Relaxed structures: CdHg2Te3

In CdHg2Te3, one Te atom in 12 (next to 1 Cd and 3 Hg) was replaced by As, Sb or Bi. All runs used one cell of 24 atoms, in which the atoms and the lattice relaxed.

As substituting for Te (next to 1 Cd and 3 Hg) in CdHg2Te3 (P3m1), 1 in 12, relaxed in r2SCAN (VASP):
{"group": "P3m1", "cell": {"a": 9.243, "c": 11.249}, "sites": [["As", "1a", 0, 0, 0.5751], ["Cd", "1a", 0, 0, 0.3404], ["Cd", "3d", 0.5002, 0.0004, 0.3381], ["Hg", "1b", "1/3", "2/3", 0.6534], ["Hg", "1c", "2/3", "1/3", 0.9969], ["Hg", "3d", 0.1674, 0.3348, 0.001], ["Hg", "3d", 0.2983, 0.1492, 0.6592], ["Te", "1b", "1/3", "2/3", 0.9132], ["Te", "1c", "2/3", "1/3", 0.2508], ["Te", "3d", 0.1665, 0.333, 0.2539], ["Te", "3d", 0.3318, 0.1659, 0.9146], ["Te", "3d", 0.5038, 0.0077, 0.5899]]}

As substituting for Te (next to 1 Cd and 3 Hg) in CdHg2Te3 (P3m1), 1 in 12, relaxed in PBEsol (VASP):
{"group": "P3m1", "cell": {"a": 9.152, "c": 11.17}, "sites": [["As", "1a", 0, 0, 0.5766], ["Cd", "1a", 0, 0, 0.3425], ["Cd", "3d", 0.0004, 0.5002, 0.3375], ["Hg", "1b", "1/3", "2/3", 0.6571], ["Hg", "1c", "2/3", "1/3", 0.9983], ["Hg", "3d", 0.1668, 0.3336, 0.001], ["Hg", "3d", 0.3021, 0.1511, 0.6592], ["Te", "1b", "1/3", "2/3", 0.9138], ["Te", "1c", "2/3", "1/3", 0.2512], ["Te", "3d", 0.1661, 0.3322, 0.2533], ["Te", "3d", 0.3324, 0.1662, 0.9136], ["Te", "3d", 0.5035, 0.007, 0.5889]]}

Sb substituting for Te (next to 1 Cd and 3 Hg) in CdHg2Te3 (P3m1), 1 in 12, relaxed in r2SCAN (VASP):
{"group": "P3m1", "cell": {"a": 9.257, "c": 11.404}, "sites": [["Cd", "1a", 0, 0, 0.3269], ["Cd", "3d", 0.0004, 0.5002, 0.3379], ["Hg", "1b", "1/3", "2/3", 0.6527], ["Hg", "1c", "2/3", "1/3", 0.0045], ["Hg", "3d", 0.1692, 0.3384, 0.9999], ["Hg", "3d", 0.3111, 0.1556, 0.6689], ["Sb", "1a", 0, 0, 0.5715], ["Te", "1b", "1/3", "2/3", 0.9079], ["Te", "1c", "2/3", "1/3", 0.2536], ["Te", "3d", 0.1682, 0.3365, 0.2493], ["Te", "3d", 0.3342, 0.1671, 0.9179], ["Te", "3d", 0.5033, 0.0067, 0.587]]}

Sb substituting for Te (next to 1 Cd and 3 Hg) in CdHg2Te3 (P3m1), 1 in 12, relaxed in PBEsol (VASP):
{"group": "P3m1", "cell": {"a": 9.167, "c": 11.317}, "sites": [["Cd", "1a", 0, 0, 0.3296], ["Cd", "3d", 0.0013, 0.5006, 0.337], ["Hg", "1b", "1/3", "2/3", 0.6571], ["Hg", "1c", "2/3", "1/3", 0.0056], ["Hg", "3d", 0.1682, 0.3365, 0.9998], ["Hg", "3d", 0.3157, 0.1579, 0.6682], ["Sb", "1a", 0, 0, 0.5735], ["Te", "1b", "1/3", "2/3", 0.9094], ["Te", "1c", "2/3", "1/3", 0.2541], ["Te", "3d", 0.1678, 0.3355, 0.249], ["Te", "3d", 0.3349, 0.1674, 0.9169], ["Te", "3d", 0.5028, 0.0056, 0.586]]}

Bi substituting for Te (next to 1 Cd and 3 Hg) in CdHg2Te3 (P3m1), 1 in 12, spin-polarized, relaxed in r2SCAN (VASP):
{"group": "P3m1", "cell": {"a": 9.269, "c": 11.485}, "sites": [["Bi", "1a", 0, 0, 0.5662], ["Cd", "1a", 0, 0, 0.3143], ["Cd", "3d", 0.5003, 0.0006, 0.3384], ["Hg", "1b", "1/3", "2/3", 0.6513], ["Hg", "1c", "2/3", "1/3", 0.0063], ["Hg", "3d", 0.1704, 0.3407, 0.9994], ["Hg", "3d", 0.3171, 0.1585, 0.674], ["Te", "1b", "1/3", "2/3", 0.9058], ["Te", "1c", "2/3", "1/3", 0.2547], ["Te", "3d", 0.1697, 0.3393, 0.2483], ["Te", "3d", 0.3343, 0.1672, 0.9207], ["Te", "3d", 0.5031, 0.0062, 0.5865]]}

Bi substituting for Te (next to 1 Cd and 3 Hg) in CdHg2Te3 (P3m1), 1 in 12, spin-polarized, relaxed in PBEsol (VASP):
{"group": "P3m1", "cell": {"a": 9.189, "c": 11.363}, "sites": [["Bi", "1a", 0, 0, 0.5694], ["Cd", "1a", 0, 0, 0.3185], ["Cd", "3d", 0.0008, 0.5004, 0.3373], ["Hg", "1b", "1/3", "2/3", 0.6565], ["Hg", "1c", "2/3", "1/3", 0.0077], ["Hg", "3d", 0.1691, 0.3382, 0.999], ["Hg", "3d", 0.3221, 0.161, 0.6723], ["Te", "1b", "1/3", "2/3", 0.9079], ["Te", "1c", "2/3", "1/3", 0.2556], ["Te", "3d", 0.169, 0.3381, 0.2478], ["Te", "3d", 0.3353, 0.1676, 0.9195], ["Te", "3d", 0.5024, 0.0048, 0.5856]]}
